Relaxed structures: TaWMo2S8

One point defect at a time was put into TaWMo2S8: S vacancy (site 2 of 8); Ta-on-Mo antisite (site 1 of 2). The perfect cell has 36 atoms. Its lattice was held, and the atoms relaxed.

A neutral S vacancy (site 2 of 8) in TaWMo2S8 (P3m1), 36-atom cell, relaxed in r2SCAN+D3(BJ) (VASP):
{"group": "P31m", "cell": {"a": 5.557, "c": 24.576}, "sites": [["Mo", "1a", 0, 0, 0.8741], ["Mo", "2b", "1/3", "2/3", 0.8744], ["Mo", "3c", 0, 0.3333, 0.6253], ["S", "1a", 0, 0, 0.0748], ["S", "1a", 0, 0, 0.5626], ["S", "1a", 0, 0, 0.688], ["S", "2b", "1/3", "2/3", 0.0556], ["S", "2b", "1/3", "2/3", 0.19], ["S", "2b", "1/3", "2/3", 0.5626], ["S", "2b", "1/3", "2/3", 0.688], ["S", "3c", 0, 0.3327, 0.937], ["S", "3c", 0, 0.3328, 0.3127], ["S", "3c", 0, 0.3335, 0.4387], ["S", "3c", 0, 0.3336, 0.8116], ["Ta", "3c", 0, 0.3658, 0.1222], ["W", "1a", 0, 0, 0.3758], ["W", "2b", "1/3", "2/3", 0.3756]]}

A neutral S vacancy (site 2 of 8) in TaWMo2S8 (P3m1), 36-atom cell, relaxed in rev-vdW-DF2 (Quantum ESPRESSO):
{"group": "P31m", "cell": {"a": 5.56, "c": 24.621}, "sites": [["Mo", "1a", 0, 0, 0.8752], ["Mo", "2b", "1/3", "2/3", 0.8754], ["Mo", "3c", 0, 0.3333, 0.6256], ["S", "1a", 0, 0, 0.06], ["S", "1a", 0, 0, 0.5624], ["S", "1a", 0, 0, 0.6889], ["S", "2b", "1/3", "2/3", 0.0579], ["S", "2b", "1/3", "2/3", 0.1894], ["S", "2b", "1/3", "2/3", 0.5624], ["S", "2b", "1/3", "2/3", 0.6888], ["S", "3c", 0, 0.3328, 0.9385], ["S", "3c", 0, 0.333, 0.3119], ["S", "3c", 0, 0.3335, 0.4389], ["S", "3c", 0, 0.3336, 0.812], ["Ta", "3c", 0, 0.3375, 0.1229], ["W", "1a", 0, 0, 0.3755], ["W", "2b", "1/3", "2/3", 0.3754]]}

A neutral Ta-on-Mo antisite (site 1 of 2) in TaWMo2S8 (P3m1), 36-atom cell, relaxed in r2SCAN+D3(BJ) (VASP):
{"group": "P31m", "cell": {"a": 5.557, "c": 24.576}, "sites": [["Mo", "2b", "1/3", "2/3", 0.6253], ["Mo", "3c", 0, 0.6667, 0.8737], ["S", "1a", 0, 0, 0.3135], ["S", "1a", 0, 0, 0.4393], ["S", "1a", 0, 0, 0.8111], ["S", "1a", 0, 0, 0.9364], ["S", "2b", "1/3", "2/3", 0.3135], ["S", "2b", "1/3", "2/3", 0.4393], ["S", "2b", "1/3", "2/3", 0.8111], ["S", "2b", "1/3", "2/3", 0.9364], ["S", "3c", 0, 0.6614, 0.5622], ["S", "3c", 0, 0.6614, 0.6883], ["S", "3c", 0, 0.6667, 0.1891], ["S", "3c", 0, 0.6667, 0.06], ["Ta", "1a", 0, 0, 0.1245], ["Ta", "1a", 0, 0, 0.6253], ["Ta", "2b", "1/3", "2/3", 0.1245], ["W", "3c", 0, 0.6667, 0.3764]]}

A neutral Ta-on-Mo antisite (site 1 of 2) in TaWMo2S8 (P3m1), 36-atom cell, relaxed in rev-vdW-DF2 (Quantum ESPRESSO):
{"group": "P31m", "cell": {"a": 5.56, "c": 24.621}, "sites": [["Mo", "2b", "1/3", "2/3", 0.6254], ["Mo", "3c", 0, 0.6667, 0.8737], ["S", "1a", 0, 0, 0.3128], ["S", "1a", 0, 0, 0.4398], ["S", "1a", 0, 0, 0.8106], ["S", "1a", 0, 0, 0.937], ["S", "2b", "1/3", "2/3", 0.3128], ["S", "2b", "1/3", "2/3", 0.4398], ["S", "2b", "1/3", "2/3", 0.8106], ["S", "2b", "1/3", "2/3", 0.937], ["S", "3c", 0, 0.6613, 0.5617], ["S", "3c", 0, 0.6613, 0.689], ["S", "3c", 0, 0.6667, 0.0594], ["S", "3c", 0, 0.6667, 0.1897], ["Ta", "1a", 0, 0, 0.1245], ["Ta", "1a", 0, 0, 0.6254], ["Ta", "2b", "1/3", "2/3", 0.1245], ["W", "3c", 0, 0.6667, 0.3764]]}
